KCrW2O8 (C2/m)

The starting structure is that of CsScW2O8 (C2/m), with Sc replaced by Cr, and Cs replaced by K.

Method
VASP relaxed the atoms and the lattice in PBE+U, with PBE PAW potentials (O, K_sv, Cr_pv, W_sv), a 520 eV cutoff, Gaussian smearing of 0.05 eV, U = 3.7 eV on Cr d, U = 6.2 eV on W d and 5×5×3 k-points along the computed cell's own vectors. r2SCAN was run once at that geometry, with no U, from the same starting spins. Its potential for Cr has the 3p shell in the core. The spins are collinear and spin–orbit coupling is left out, so no moment has an orbital part. An atom's moment is the part within a sphere round it, so the atoms' moments needn't add up to the cell's. In a test, such moments on V to Ni lay typically 0.2 to 0.4 μB from measured ordered moments. In a test, a search of spin orders like the one below ended with antiparallel spins for three in four known antiferromagnets, and with parallel ones for seven in eight ferromagnets.

Computing times, on virtual CPUs of a shared Intel Xeon server
Method | k-points | Work | Runs | Total CPU time
PBE+U (VASP) | 5×5×3 | 1 cell of 12 atoms, relaxed | 8 | 3.9 h
r2SCAN (VASP) | 5×5×3 | 1 cell of 12 atoms, fixed geometry | 1 | 23 min
A total includes any relaxation, mostly from another method's geometry, and further runs for band edges, spin states, other properties or references, whose cells and meshes can differ.

The PBE+U formation energy is against the pure elements, each relaxed by the same method but with no U on Cr or W. It includes the fitted corrections of Wang et al. (2021) that the Materials Project uses: −0.687 eV for each O, −1.999 eV for each Cr and −4.438 eV for each W. In a test on known compounds, such values lay typically 0.05 eV per atom from measured enthalpies, and over 0.18 in one case of ten. It doesn't show whether the crystal is stable against other compounds.

Structure
The crystal is monoclinic, C2/m (No. 12), with a = 9.420 Å, b = 5.849 Å, c = 7.822 Å, β = 91.3°. These and the sites are of the conventional cell, and the computed one has 12 atoms.

Element | Site | Position | Spin moment in PBE+U (μB) | Spin moment in r2SCAN (μB)
O | 4i | 0.3039, 0, 0.4248 | 0.00 | 0.01
O | 8j | 0.4656, 0.2588, 0.1780 | −0.01 | 0.00
O | 4i | 0.2047, 0, 0.0656 | −0.02 | −0.02
K | 2c | 0, 0, 1/2 | 0.00 | 0.00
Cr | 2a | 0, 0, 0 | 2.89 | 2.83
W | 4i | 0.3582, 0, 0.2091 | 0.03 | 0.04

Results
Net spin moment of the 12-atom cell: PBE+U gives 3.00 μB, r2SCAN gives 3.00 μB
Formation energy: PBE+U gives −2.220 eV/atom
Volume: PBE+U gives 17.95 Å³ per atom

In PBE+U the state given has parallel spins, and a gap at the computed k-points. Its spins started with sizes of 4 μB on Cr and 0.6 μB on W. The crystal was first relaxed from a start with parallel spins, and two other patterns of signs were then tried at that geometry. The first state is the one given. The nearest other had antiparallel spins that cancel, and lay within 1 meV per atom of Cr of it, above or below. So small a difference leaves the true order open. The relaxation kept the symmetry of the atoms and their starting spins. Any distortions of under 0.02 Å were then averaged out.